Cubic TaIrCo4 from first principles

The starting structure is a calculated one from the Alexandria database (agm003199594).

Structure relaxed by PBEsol in the program VASP. Also run on that structure: the hybrid HSE06 (our DFT code). Relaxed separately: the machine-learned potential MACE-MPA-0.

Computing times, on virtual CPUs of a shared AMD EPYC server
Method | k-points | One run
PBEsol (VASP) | 10×10×10 | not given
MVS (VASP) | 10×10×10 | not given
r2SCAN (our DFT code) | 10×10×10 | 43 s on 1 CPU
HSE06 (our DFT code) | 8×8×8 | 91 s on 8 CPUs
HISS (our DFT code) | 8×8×8 | 59 s on 8 CPUs
MACE-MPA-0 | n/a | under 1 s on 1 CPU
PBEsol+DMFT (w2dynamics) | 14×14×14 | not given
One run is the wall time to compute the 6-atom cell from scratch, at fixed geometry with those k-points, plus any analysis of its bands, orbitals and charges, which differs between methods. DMFT's k-points and times are for primitive cells, which can have fewer atoms, and one run covers its bands and all the iterations of its loop.

The orbital moments come from the runs for the magnetic anisotropy, which add spin-orbit coupling to each method's collinear density on a finer k-mesh than the one listed (in the first method, 12×12×12), with the spins along a cube axis. The element is Co. Such a moment is a mean over its atoms, is positive along an atom's spin, and counts only what lies near the atom, in a way that differs between programs. In tests, PBEsol's were about right for Ni, but 25 to 40% below the measured ones for Fe and Co. HSE06 tends to make a metal's bands too wide and its moments too large, so a GGA is often nearer to measurement. The density of states is a broadened average over interpolated bands, and can be 20% or more from the value at the Fermi level itself. The spins were started parallel, and another order may lie lower. A review of the runs doubts the spin moment per atom, density of states and formation energy from HSE06 (our DFT code), as the run may have ended in a false, metastable or unconverged electronic or spin state.

{"space_group": "F-43m (No. 216)", "abc_angstrom": [6.579, 6.579, 6.579], "angles": [90, 90, 90], "sites": [["Co", "16e", 0.1243, 0.1243, 0.6243], ["Ta", "4a", 0, 0, 0], ["Ir", "4c", 0.25, 0.25, 0.25]]}

Property | PBEsol | HSE06 | MACE-MPA-0
Formation energy (eV/atom) | −0.216 | n/a | −0.189
Spin moment per atom (μB) | 0.86 | 1.33 | n/a
Volume per atom (Å³) | 11.86 | n/a | 12.45
Orbital moment of the most magnetic element (μB) | 0.053 | n/a | n/a
Bulk modulus (GPa) | 253 | n/a | 242
Density of states at E_F (states/eV per atom) | 1.65 | 0.37 | n/a

It has no band gap in PBEsol, and the states at the Fermi level are mainly Co d. It has none in HSE06 or HISS either. Dynamical mean-field theory (PBEsol+DMFT in w2dynamics; U = 7.3 eV and J = 0.88 eV on Co d) describes the paramagnet at 600 K. Such results depend on U and J. The paramagnet is a Fermi liquid. It has a mass enhancement of 1.7 and no large unscreened d moment.

At 0 K, PBEsol finds no imaginary vibration at the zone centre.